BaCaNb2O6 (P4mm)

This crystal was built from BaCaTi2O6 (P4mm; itself made from BaTiO3 by substitution) by replacing Ti by Nb.

Method
VASP relaxed the cell in PBE, with PBE PAW potentials (O, Ca_sv, Nb_sv, Ba_sv), a 520 eV cutoff, Gaussian smearing of 0.1 eV. A copy was also relaxed with the machine-learned potential MACE-MPA-0.

Computing times, on virtual CPUs of a shared server
Method | k-points | One run
PBE (VASP) | 5×5×7 | 2.2 min on 1 CPU
SCAN (VASP) | 5×5×7 | 4.9 min on 1 CPU
MACE-MPA-0 | n/a | under 1 s on 1 CPU
One run is the wall time to compute the 10-atom cell from scratch, at fixed geometry with those k-points, plus any analysis of its bands, orbitals and charges, which differs between methods.

The density of states is a broadened average over interpolated bands, and can be 20% or more from the value at the Fermi level itself.

Structure
The crystal is tetragonal (P4mm). Its primitive cell in POSCAR format:
BaCaNb2O6
1.0
-5.7856 0 0
0 -5.7856 0
0 0 4.0788
O Ca Nb Ba
6 1 2 1
Direct
0.7545 0.2455 0.9459
0.2455 0.2455 0.9459
0 0.5 0.4384
0.2455 0.7545 0.9459
0.7545 0.7545 0.9459
0.5 0 0.4384
0 0 0.306
0 0.5 0.9359
0.5 0 0.9359
0.5 0.5 0.4417

Properties
Formation energy (eV/atom): PBE gives −2.813, MACE-MPA-0 gives −2.868
Volume per atom (Å³): PBE gives 13.65, MACE-MPA-0 gives 13.85
Bulk modulus (GPa): MACE-MPA-0 gives 147
Density of states at E_F (states/eV per atom): PBE gives 0.26

It has no band gap in PBE, and the states at the Fermi level are mainly Nb d.

Stability
At 0 K, MACE-MPA-0 finds it unstable, with imaginary vibration in a supercell of 80 atoms (down to 104i cm⁻¹).